Relaxed structures: Ag2HgGeS4

In Ag2HgGeS4, one S atom in 16 was replaced by O, P or Se. All runs used one cell of 32 atoms, in which the atoms and the lattice relaxed.

Ag2HgGeS4 (I-42m), relaxed in r2SCAN+rVV10:
{"group": "I-42m", "cell": {"a": 5.6, "c": 11.62}, "sites": [["Ag", "4d", 0, 0.5, 0.25], ["Ge", "2b", 0, 0, 0.5], ["Hg", "2a", 0, 0, 0], ["S", "8i", 0.2237, 0.2237, 0.3832]]}

O substituting for S in Ag2HgGeS4 (I-42m), 1 in 16, relaxed in r2SCAN:
32
Lattice="-5.5835 -5.5835 0 -5.6028 5.6028 -0.0022 0.0074 -5.5908 -11.5566" pbc="T T T"
Hg -5.636 -5.531 -11.504
Ge -8.361 -2.806 -11.516
Hg -5.562 -0.021 -11.513
S -7.226 -7.063 -10.174
S -9.571 -4.101 -10.153
S -4.104 -3.941 -10.174
S -7.066 -1.596 -10.153
Ag -5.553 -8.31 -8.789
Ag -2.857 -5.614 -8.789
Ag -8.605 -5.867 -8.408
Ag -5.3 -2.562 -8.408
S -1.148 -4.436 -7.269
S -6.819 -4.348 -7.286
S -4.302 -6.865 -7.14
O -4.444 -1.14 -6.822
Ge -5.593 -5.574 -5.89
Ge -5.483 -0.1 -5.891
Hg -8.304 -2.863 -5.791
Hg -2.568 -3.016 -5.732
S -4.413 -4.24 -4.513
S -6.84 -1.22 -4.492
S -1.343 -1.171 -4.513
S -4.363 1.257 -4.492
Ag -8.448 0.079 -2.997
Ag -5.662 2.865 -2.997
Ag -5.633 -2.696 -2.848
Ag -2.888 0.05 -2.848
S -9.636 -1.531 -1.419
S -7.155 1.572 -1.393
S -7.119 -4.048 -1.313
S -4.057 -1.527 -1.258
Ge -8.402 -2.765 -0.017

O substituting for S in Ag2HgGeS4 (I-42m), 1 in 16, relaxed in PBEsol:
32
Lattice="-5.558 -5.558 0 -5.579 5.579 -0.0033 0.0071 -5.5651 -11.3161" pbc="T T T"
Ge -8.323 -2.793 -11.278
Hg -5.533 -0.025 -11.308
Hg -5.599 -5.517 -11.248
S -7.194 -7.012 -9.925
S -9.562 -4.086 -9.917
S -4.104 -3.922 -9.925
S -7.03 -1.554 -9.917
Ag -5.546 -8.269 -8.606
Ag -2.847 -5.57 -8.606
Ag -8.551 -5.742 -8.249
Ag -5.374 -2.565 -8.249
S -1.16 -4.398 -7.149
S -6.8 -4.316 -7.133
S -4.269 -6.847 -7.025
O -4.41 -1.148 -6.743
Ge -5.452 -0.106 -5.792
Ge -5.559 -5.557 -5.748
Hg -8.285 -2.831 -5.665
Hg -2.543 -3.015 -5.59
S -4.37 -4.218 -4.367
S -6.808 -1.229 -4.373
S -1.34 -1.188 -4.367
S -4.329 1.25 -4.373
Ag -8.385 0.071 -2.936
Ag -5.629 2.827 -2.936
Ag -5.6 -2.692 -2.789
Ag -2.866 0.042 -2.789
S -9.599 -1.517 -1.435
S -7.103 1.545 -1.386
S -7.073 -4.043 -1.325
S -4.05 -1.508 -1.264
Ge -8.361 -2.755 -0.017

O substituting for S in Ag2HgGeS4 (I-42m), 1 in 16, relaxed in r2SCAN+rVV10:
32
Lattice="-5.552 -5.552 0 -5.5551 5.5551 0.0079 0.0097 -5.5617 -11.4942" pbc="T T T"
Hg -5.595 -5.509 -11.438
Ge -8.286 -2.819 -11.434
Hg -5.501 -0.051 -11.421
S -7.175 -7.031 -10.111
S -9.479 -4.117 -10.069
S -4.073 -3.929 -10.111
S -6.987 -1.625 -10.069
Ag -5.5 -8.264 -8.749
Ag -2.841 -5.604 -8.749
Ag -8.554 -5.905 -8.329
Ag -5.199 -2.55 -8.329
S -6.774 -4.33 -7.285
S -1.13 -4.422 -7.248
S -4.267 -6.837 -7.098
O -4.385 -1.167 -6.717
Ge -5.562 -5.542 -5.867
Hg -2.578 -2.974 -5.771
Hg -8.224 -2.88 -5.763
Ge -5.444 -0.108 -5.822
S -4.4 -4.188 -4.51
S -1.364 -1.152 -4.51
S -6.814 -1.217 -4.442
S -4.335 1.262 -4.442
Ag -8.424 0.095 -2.983
Ag -5.648 2.872 -2.983
Ag -5.595 -2.682 -2.821
Ag -2.87 0.043 -2.821
S -9.571 -1.533 -1.419
S -7.099 1.547 -1.393
S -7.059 -4.045 -1.302
S -4.03 -1.522 -1.24
Ge -8.342 -2.763 -0.019

P substituting for S in Ag2HgGeS4 (I-42m), 1 in 16, relaxed in r2SCAN:
32
Lattice="-5.6047 -5.6047 0 -5.6522 5.6522 -0.0126 0.011 -5.6157 -11.6631" pbc="T T T"
Ge -2.816 -2.788 -11.655
Hg -5.643 0.038 -11.654
S -7.151 -7.14 -10.299
S -4.07 -4.059 -10.299
S -9.678 -4.02 -10.306
S -7.189 -1.531 -10.306
Ag -5.643 -8.473 -8.734
Ag -2.736 -5.566 -8.734
Ag -8.39 -5.545 -8.689
Ag -5.665 -2.819 -8.689
P -4.382 -1.223 -7.391
S -4.375 -6.834 -7.223
S -6.909 -4.3 -7.122
S -1.276 -4.329 -7.104
Hg -2.966 -2.639 -6.016
Ge -5.611 0.006 -5.883
Ge -5.602 -5.607 -5.801
Hg -8.548 -2.661 -5.741
S -4.304 -4.372 -4.486
S -1.233 -1.301 -4.486
S -6.855 -1.239 -4.462
S -4.366 1.251 -4.462
Ag -5.596 -2.852 -2.955
Ag -2.752 -0.008 -2.955
Ag -8.432 0.021 -2.932
Ag -5.626 2.827 -2.932
S -4.053 -1.552 -1.387
S -7.188 1.583 -1.364
S -7.167 -4.042 -1.342
S -9.69 -1.52 -1.347
Ge -2.805 -2.8 -0.013
Hg -5.612 0.007 -0.039

P substituting for S in Ag2HgGeS4 (I-42m), 1 in 16, relaxed in PBEsol:
32
Lattice="-5.5761 -5.5761 0 -5.6099 5.6099 -0.0119 0.0047 -5.5808 -11.444" pbc="T T T"
Ge -2.799 -2.778 -11.435
Hg -5.61 0.034 -11.433
S -7.088 -7.099 -10.075
S -4.053 -4.065 -10.075
S -9.638 -4.016 -10.078
S -7.136 -1.515 -10.078
Ag -5.607 -8.424 -8.558
Ag -8.342 -5.531 -8.554
Ag -2.728 -5.545 -8.558
Ag -5.622 -2.81 -8.554
P -4.339 -1.238 -7.278
S -4.336 -6.816 -7.109
S -6.876 -4.276 -7.037
S -1.283 -4.293 -6.997
Hg -2.94 -2.636 -5.875
Ge -5.565 -0.011 -5.766
Ge -5.574 -5.578 -5.69
Hg -8.462 -2.69 -5.663
S -4.278 -4.329 -4.362
S -1.247 -1.298 -4.362
S -6.845 -1.242 -4.345
S -4.335 1.268 -4.345
Ag -5.578 -2.819 -2.904
Ag -8.387 0.02 -2.868
Ag -2.757 0.002 -2.904
Ag -5.596 2.81 -2.868
S -7.112 -4.04 -1.355
S -4.046 -1.53 -1.404
S -7.128 1.552 -1.367
S -9.646 -1.506 -1.348
Ge -2.797 -2.779 -0.013
Hg -5.577 0.001 -0.037

P substituting for S in Ag2HgGeS4 (I-42m), 1 in 16, relaxed in r2SCAN+rVV10:
32
Lattice="-5.5646 -5.5646 0 -5.6259 5.6259 -0.012 0.0185 -5.5831 -11.5976" pbc="T T T"
Hg 0.008 -5.573 -11.574
Ge -2.801 -2.764 -11.586
S -7.089 -7.088 -10.234
S -9.615 -3.991 -10.238
S -4.041 -4.04 -10.234
S -7.138 -1.514 -10.238
Ag -5.609 -8.443 -8.686
Ag -2.686 -5.52 -8.686
Ag -8.302 -5.494 -8.645
Ag -5.635 -2.827 -8.645
P -4.365 -1.2 -7.38
S -4.351 -6.778 -7.209
S -6.879 -4.25 -7.058
S -1.282 -4.282 -7.041
Hg -2.977 -2.588 -5.962
Ge -5.58 0.015 -5.859
Ge -5.565 -5.564 -5.772
Hg -8.53 -2.6 -5.703
S -4.254 -4.349 -4.456
S -1.216 -1.311 -4.456
S -6.802 -1.238 -4.434
S -4.326 1.238 -4.434
Ag -5.549 -2.847 -2.942
Ag -8.365 0.01 -2.917
Ag -2.718 -0.015 -2.942
Ag -5.575 2.8 -2.917
S -4.032 -1.533 -1.388
S -7.151 1.587 -1.364
S -7.123 -4.006 -1.338
S -9.638 -1.491 -1.338
Hg -5.585 0.021 -0.053
Ge -2.79 -2.775 -0.012

Se substituting for S in Ag2HgGeS4 (I-42m), 1 in 16, relaxed in r2SCAN:
32
Lattice="-5.6345 -5.6345 0 -5.6612 5.6612 0.0108 0.0243 -5.6588 -11.7118" pbc="T T T"
Hg 0.006 -5.64 -11.701
Ge -2.802 -2.833 -11.703
S -7.134 -7.239 -10.358
S -4.03 -4.135 -10.358
S -9.709 -4.063 -10.345
S -7.206 -1.56 -10.345
Ag -8.268 -5.545 -8.88
Ag -5.724 -3.001 -8.88
Ag -5.605 -8.512 -8.754
Ag -2.757 -5.664 -8.754
Se -4.395 -1.239 -7.349
S -4.388 -6.881 -7.214
S -1.277 -4.357 -7.173
S -6.917 -4.352 -7.131
Hg -2.861 -2.774 -5.858
Ge -5.633 -5.636 -5.822
Hg -8.513 -2.756 -5.808
Ge -5.677 0.043 -5.821
S -4.356 -4.395 -4.47
S -1.24 -1.279 -4.47
S -6.907 -1.24 -4.457
S -4.394 1.273 -4.457
Ag -5.631 -2.836 -2.941
Ag -8.472 0 -2.892
Ag -2.798 -0.003 -2.941
Ag -5.634 2.837 -2.892
S -7.207 -4.062 -1.363
S -4.081 -1.554 -1.382
S -9.733 -1.536 -1.317
S -7.224 1.589 -1.346
Ge -2.831 -2.804 -0.014
Hg -5.648 0.013 -0.033

Se substituting for S in Ag2HgGeS4 (I-42m), 1 in 16, relaxed in PBEsol:
32
Lattice="-5.609 -5.609 0 -5.6333 5.6333 0.0074 0.0198 -5.6288 -11.4569" pbc="T T T"
Ge -2.793 -2.816 -11.452
Hg 0.005 -5.614 -11.446
S -7.092 -7.189 -10.101
S -4.029 -4.126 -10.101
S -9.686 -4.05 -10.09
S -7.168 -1.532 -10.09
Ag -8.261 -5.527 -8.698
Ag -5.691 -2.957 -8.698
Ag -5.584 -8.458 -8.56
Ag -2.76 -5.634 -8.56
Se -4.351 -1.258 -7.209
S -4.348 -6.87 -7.084
S -1.277 -4.332 -7.056
S -6.893 -4.325 -7.027
Ge -5.607 -5.611 -5.701
Hg -8.454 -2.764 -5.691
Hg -2.825 -2.784 -5.715
Ge -5.646 0.037 -5.693
S -4.332 -4.357 -4.338
S -1.252 -1.277 -4.338
S -6.897 -1.245 -4.327
S -4.364 1.288 -4.327
Ag -5.616 -2.814 -2.877
Ag -2.795 0.007 -2.877
Ag -8.436 0.008 -2.83
Ag -5.617 2.827 -2.83
S -7.159 -4.059 -1.366
S -4.076 -1.533 -1.392
S -7.175 1.566 -1.351
S -9.702 -1.516 -1.326
Ge -2.82 -2.789 -0.016
Hg -5.619 0.01 -0.032

Se substituting for S in Ag2HgGeS4 (I-42m), 1 in 16, relaxed in r2SCAN+rVV10:
32
Lattice="-5.5972 -5.5972 0 -5.6314 5.6314 0.0169 0.0343 -5.6315 -11.6492" pbc="T T T"
Hg 0.005 -5.602 -11.635
Ge -2.78 -2.817 -11.636
S -7.064 -7.206 -10.293
S -9.635 -4.051 -10.275
S -3.988 -4.13 -10.293
S -7.143 -1.56 -10.275
Ag -8.163 -5.51 -8.831
Ag -5.685 -3.032 -8.831
Ag -5.552 -8.494 -8.705
Ag -2.7 -5.643 -8.705
Se -4.384 -1.213 -7.344
S -4.371 -6.823 -7.198
S -6.894 -4.301 -7.065
S -1.286 -4.311 -7.122
Ge -5.603 -5.592 -5.789
Hg -8.498 -2.696 -5.763
Hg -2.878 -2.72 -5.83
Ge -5.648 0.051 -5.792
S -4.309 -4.373 -4.44
S -1.224 -1.288 -4.44
S -6.854 -1.242 -4.423
S -4.355 1.257 -4.423
Ag -5.578 -2.833 -2.924
Ag -8.406 -0.014 -2.872
Ag -2.764 -0.019 -2.924
Ag -5.583 2.808 -2.872
S -7.164 -4.031 -1.362
S -4.063 -1.534 -1.376
S -9.683 -1.511 -1.304
S -7.186 1.589 -1.343
Ge -2.817 -2.78 -0.013
Hg -5.625 0.028 -0.034
